Relaxed structures: LaAg2Zn2

The outermost plane of Ag on both faces of a (100) film of LaAg2Zn2 was replaced by Cu, Au or Hg. The film has 20 atoms in its cell. They relaxed, at the in-plane lattice that an earlier step gave it.

A (100) film of LaAg2Zn2, about 8 Å thick (on the ordered crystal's own axes), relaxed in PBEsol:
20
Lattice="11.0499 0 0 0 4.2623 0 0 0 19.3852" pbc="T T F"
Zn 1.262 2.131 6.44
Zn 9.788 2.131 6.44
Ag 2.791 0 6.653
Ag 8.259 0 6.653
La 5.525 2.131 6.722
La 0 0 8.482
Ag 2.826 2.131 8.631
Ag 8.224 2.131 8.631
Zn 4.323 0 8.743
Zn 6.726 0 8.743
Zn 1.201 2.131 10.642
Zn 9.848 2.131 10.642
Ag 2.699 0 10.754
Ag 8.351 0 10.754
La 5.525 2.131 10.903
La 0 0 12.663
Ag 2.734 2.131 12.732
Ag 8.316 2.131 12.732
Zn 4.263 0 12.946
Zn 6.787 0 12.946

A (100) film of LaAg2Zn2, about 8 Å thick (on the ordered crystal's own axes), relaxed in r2SCAN:
20
Lattice="11.0499 0 0 0 4.2623 0 0 0 19.3852" pbc="T T F"
Zn 1.27 2.131 6.357
Zn 9.78 2.131 6.357
Ag 2.812 0 6.572
Ag 8.238 0 6.572
La 5.525 2.131 6.626
La 0 0 8.454
Ag 2.794 2.131 8.613
Ag 8.256 2.131 8.613
Zn 4.321 0 8.706
Zn 6.729 0 8.706
Zn 1.204 2.131 10.679
Zn 9.846 2.131 10.679
Ag 2.731 0 10.772
Ag 8.319 0 10.772
La 5.525 2.131 10.931
La 0 0 12.76
Ag 2.713 2.131 12.814
Ag 8.337 2.131 12.814
Zn 4.255 0 13.029
Zn 6.794 0 13.029

A (100) film of LaAg2Zn2, about 8 Å thick (on the ordered crystal's own axes), with Cu for the outermost Ag, relaxed in PBEsol:
20
Lattice="11.0499 0 0 0 4.2623 0 0 0 19.5054" pbc="T T F"
Zn 1.322 2.131 6.563
Zn 9.728 2.131 6.563
La 5.525 2.131 6.804
Cu 2.662 0 6.98
Cu 8.388 0 6.98
La 0 0 8.528
Ag 2.838 2.131 8.711
Ag 8.212 2.131 8.711
Zn 4.322 0 8.763
Zn 6.728 0 8.763
Zn 1.203 2.131 10.743
Zn 9.846 2.131 10.743
Ag 2.687 0 10.795
Ag 8.363 0 10.795
La 5.525 2.131 10.977
Cu 2.863 2.131 12.525
Cu 8.187 2.131 12.525
La 0 0 12.701
Zn 4.203 0 12.942
Zn 6.847 0 12.942

A (100) film of LaAg2Zn2, about 8 Å thick (on the ordered crystal's own axes), with Cu for the outermost Ag, relaxed in r2SCAN:
20
Lattice="11.0499 0 0 0 4.2623 0 0 0 19.5054" pbc="T T F"
Zn 1.357 2.131 6.479
Zn 9.693 2.131 6.479
La 5.525 2.131 6.719
Cu 2.706 0 6.91
Cu 8.344 0 6.91
La 0 0 8.465
Zn 4.323 0 8.735
Zn 6.727 0 8.735
Ag 2.813 2.131 8.694
Ag 8.237 2.131 8.694
Ag 2.712 0 10.811
Ag 8.338 0 10.811
Zn 1.202 2.131 10.77
Zn 9.848 2.131 10.77
La 5.525 2.131 11.04
Cu 2.819 2.131 12.596
Cu 8.231 2.131 12.596
La 0 0 12.787
Zn 4.168 0 13.027
Zn 6.882 0 13.027

A (100) film of LaAg2Zn2, about 8 Å thick (on the ordered crystal's own axes), with Au for the outermost Ag, relaxed in PBEsol:
20
Lattice="11.0499 0 0 0 4.2623 0 0 0 19.5054" pbc="T T F"
Zn 1.334 2.131 6.431
Zn 9.716 2.131 6.431
Au 2.812 0 6.752
Au 8.238 0 6.752
La 5.525 2.131 6.757
La 0 0 8.434
Ag 2.84 2.131 8.727
Ag 8.21 2.131 8.727
Zn 4.341 0 8.823
Zn 6.709 0 8.823
Zn 1.184 2.131 10.682
Zn 9.866 2.131 10.682
Ag 2.685 0 10.778
Ag 8.365 0 10.778
La 5.525 2.131 11.072
La 0 0 12.748
Au 2.713 2.131 12.753
Au 8.337 2.131 12.753
Zn 4.191 0 13.075
Zn 6.859 0 13.075

A (100) film of LaAg2Zn2, about 8 Å thick (on the ordered crystal's own axes), with Au for the outermost Ag, relaxed in r2SCAN:
20
Lattice="11.0499 0 0 0 4.2623 0 0 0 19.5054" pbc="T T F"
Zn 1.36 2.131 6.343
Zn 9.69 2.131 6.343
Au 2.861 0 6.667
Au 8.189 0 6.667
La 5.525 2.131 6.658
La 0 0 8.385
Ag 2.805 2.131 8.712
Ag 8.245 2.131 8.712
Zn 4.338 0 8.793
Zn 6.712 0 8.793
Zn 1.187 2.131 10.713
Zn 9.863 2.131 10.713
Ag 2.72 0 10.793
Ag 8.33 0 10.793
La 5.525 2.131 11.12
La 0 0 12.847
Au 2.664 2.131 12.838
Au 8.386 2.131 12.838
Zn 4.165 0 13.162
Zn 6.885 0 13.162

A (100) film of LaAg2Zn2, about 8 Å thick (on the ordered crystal's own axes), with Hg for the outermost Ag, relaxed in PBEsol:
20
Lattice="11.0499 0 0 0 4.2623 0 0 0 19.5054" pbc="T T F"
Hg 2.882 0 6.499
Hg 8.168 0 6.499
Zn 1.251 2.131 6.57
Zn 9.799 2.131 6.57
La 5.525 2.131 6.727
La 0 0 8.571
Zn 4.334 0 8.737
Zn 6.715 0 8.737
Ag 2.812 2.131 8.767
Ag 8.238 2.131 8.767
Ag 2.713 0 10.739
Ag 8.337 0 10.739
Zn 1.19 2.131 10.769
Zn 9.859 2.131 10.769
La 5.525 2.131 10.935
La 0 0 12.778
Zn 4.274 0 12.936
Zn 6.776 0 12.936
Hg 2.643 2.131 13.006
Hg 8.407 2.131 13.006

A (100) film of LaAg2Zn2, about 8 Å thick (on the ordered crystal's own axes), with Hg for the outermost Ag, relaxed in r2SCAN:
20
Lattice="11.0499 0 0 0 4.2623 0 0 0 19.5054" pbc="T T F"
Hg 2.895 0 6.378
Hg 8.155 0 6.378
Zn 1.259 2.131 6.5
Zn 9.791 2.131 6.5
La 5.525 2.131 6.601
La 0 0 8.552
Zn 4.326 0 8.68
Zn 6.724 0 8.68
Ag 2.789 2.131 8.756
Ag 8.26 2.131 8.756
Ag 2.736 0 10.749
Ag 8.314 0 10.749
Zn 1.199 2.131 10.825
Zn 9.851 2.131 10.825
La 5.525 2.131 10.953
La 0 0 12.905
Zn 4.266 0 13.006
Zn 6.784 0 13.006
Hg 2.63 2.131 13.127
Hg 8.42 2.131 13.127
